Relaxed structures: C

Biaxial strain was applied to pure C in the (0001) plane. Positive strain is tensile. The atoms and the rest of the lattice relaxed, so that the only stress is the imposed one.

C (R-3m), -1% biaxial strain in the (0001) plane, relaxed in rev-vdW-DF2 (Quantum ESPRESSO):
{"group": "R-3m", "cell": {"a": 2.44, "c": 20.375}, "sites": [["C", "6c", 0, 0, 0.0808], ["C", "6c", 0, 0, 0.2525]]}

C (R-3m), -1% biaxial strain in the (0001) plane, relaxed in r2SCAN+rVV10 (VASP):
{"group": "R-3m", "cell": {"a": 2.433, "c": 20.563}, "sites": [["C", "6c", 0, 0, 0.081], ["C", "6c", 0, 0, 0.2524]]}

C (R-3m), -1% biaxial strain in the (0001) plane, relaxed in LDA (CP2K):
{"group": "R-3m", "cell": {"a": 2.421, "c": 20.477}, "sites": [["C", "6c", 0, 0, 0.0802], ["C", "6c", 0, 0, 0.2531]]}

C (R-3m), -2% biaxial strain in the (0001) plane, relaxed in rev-vdW-DF2 (Quantum ESPRESSO):
{"group": "R-3m", "cell": {"a": 2.416, "c": 20.322}, "sites": [["C", "6c", 0, 0, 0.0809], ["C", "6c", 0, 0, 0.2524]]}

C (R-3m), -2% biaxial strain in the (0001) plane, relaxed in r2SCAN+rVV10 (VASP):
{"group": "R-3m", "cell": {"a": 2.408, "c": 20.506}, "sites": [["C", "6c", 0, 0, 0.081], ["C", "6c", 0, 0, 0.2523]]}

C (R-3m), -2% biaxial strain in the (0001) plane, relaxed in LDA (CP2K):
{"group": "R-3m", "cell": {"a": 2.396, "c": 20.404}, "sites": [["C", "6c", 0, 0, 0.0803], ["C", "6c", 0, 0, 0.253]]}

C (R-3m), -3% biaxial strain in the (0001) plane, relaxed in r2SCAN+rVV10 (VASP):
{"group": "R-3m", "cell": {"a": 2.383, "c": 20.438}, "sites": [["C", "6c", 0, 0, 0.0811], ["C", "6c", 0, 0, 0.2523]]}

C (R-3m), -3% biaxial strain in the (0001) plane, other dimensions held, relaxed in rev-vdW-DF2 (Quantum ESPRESSO):
{"group": "R-3m", "cell": {"a": 2.391, "c": 20.433}, "sites": [["C", "6c", 0, 0, 0.0809], ["C", "6c", 0, 0, 0.2524]]}

C (R-3m), -3% biaxial strain in the (0001) plane, other dimensions held, relaxed in r2SCAN+rVV10 (VASP):
{"group": "R-3m", "cell": {"a": 2.383, "c": 20.623}, "sites": [["C", "6c", 0, 0, 0.081], ["C", "6c", 0, 0, 0.2524]]}

C (R-3m), -3% biaxial strain in the (0001) plane, other dimensions held, relaxed in LDA (CP2K):
{"group": "R-3m", "cell": {"a": 2.372, "c": 20.544}, "sites": [["C", "6c", 0, 0, 0.0804], ["C", "6c", 0, 0, 0.2529]]}
